ScTaPd6 (Amm2)

ScTaPd6 was built from ScNbPd6 (P4/mmm) by replacing Nb by Ta, then rearranging the Sc and Ta atoms into a pattern of space group Amm2.

The geometry is from r2SCAN (VASP, 450 eV cutoff) under symmetry constraints. Single-point runs followed with optPBE-vdW (VASP). Values from PBEsol (VASP) and the machine-learned potential PET-OMat-S follow a separate relaxation.

Computing times, on virtual CPUs of a shared Intel Xeon server
Method | k-points | One run
r2SCAN (VASP) | 6×4×6 | 7.3 min on 16 CPUs
PBEsol (VASP) | 6×4×6 | 3.5 min on 16 CPUs
optPBE-vdW (VASP) | 6×4×6 | 7.3 min on 8 CPUs
PET-OMat-S | n/a | under 1 s on 1 CPU
One run is the wall time to compute the 24-atom cell from scratch, at fixed geometry with those k-points, plus any analysis of its bands, orbitals and charges, which differs between methods.

optPBE-vdW is a nonlocal van der Waals functional whose exchange was fitted to molecular dimers. The density of states is a broadened average over interpolated bands, and can be 20% or more from the value at the Fermi level itself.

Orthorhombic, Amm2 (No. 38), with a = 7.907 Å, b = 5.587 Å, c = 16.794 Å
Sc 2a (0, 0, 0.0009), 2a (0, 0, 0.6651), 2b (1/2, 0, 0.0012)
Ta 2a (0, 0, 0.3344), 2b (1/2, 0, 0.6637), 2b (1/2, 0, 0.3347)
Pd 2a (0, 0, 0.1702), 2a (0, 0, 0.8323), 2a (0, 0, 0.4977), 2b (1/2, 0, 0.1700), 2b (1/2, 0, 0.8311), 2b (1/2, 0, 0.4987), 8f (0.254, 0.252, 0.0847), 8f (0.254, 0.248, 0.2511), 8f (0.250, 0.246, 0.4143)

At 0 K, PET-OMat-S finds no imaginary vibration in a supercell of 48 atoms.

Property | r2SCAN | PBEsol | PET-OMat-S | optPBE-vdW
Formation energy (eV/atom) | −0.695 | −0.709 | −0.684 | n/a
Volume per atom (Å³) | 15.46 | 15.09 | 15.76 | n/a
Bulk modulus (GPa) | n/a | n/a | 162 | n/a
Density of states within 0.4 eV of E_F (states/eV per atom) | 0.50 | 0.51 | n/a | 0.56

It has no band gap in r2SCAN, and the states at the Fermi level are mainly Ta d and Pd d.